Relaxed structures: CuI

One point defect at a time was put into CuI: Cu vacancy; I vacancy; F interstitial. The perfect cell has 32 atoms. Its lattice was held, and the atoms relaxed.

A neutral Cu vacancy in CuI (F-43m), 32-atom cell, relaxed in PBEsol (Quantum ESPRESSO):
{"group": "I-43m", "cell": {"a": 11.87}, "sites": [["Cu", "6b", 0, 0, 0.5], ["Cu", "24g", 0.0034, 0.2481, 0.7519], ["I", "8c", 0.1218, 0.1218, 0.8782], ["I", "24g", 0.1251, 0.1251, 0.3744]]}

A neutral I vacancy in CuI (F-43m), 32-atom cell, relaxed in PBEsol (Quantum ESPRESSO):
{"group": "I-43m", "cell": {"a": 11.87}, "sites": [["Cu", "8c", 0.2418, 0.2418, 0.2418], ["Cu", "24g", 0.1283, 0.3714, 0.3714], ["I", "6b", 0, 0, 0.5], ["I", "24g", 0.0061, 0.2447, 0.2447]]}

A neutral F interstitial in CuI (F-43m), 32-atom cell, relaxed in PBEsol (Quantum ESPRESSO):
{"group": "I-43m", "cell": {"a": 11.87}, "sites": [["Cu", "8c", 0.112, 0.112, 0.888], ["Cu", "24g", 0.1241, 0.3716, 0.6284], ["F", "2a", 0, 0, 0], ["I", "8c", 0.2449, 0.2449, 0.7551], ["I", "12d", 0, 0.25, 0.5], ["I", "12e", 0, 0, 0.2608]]}
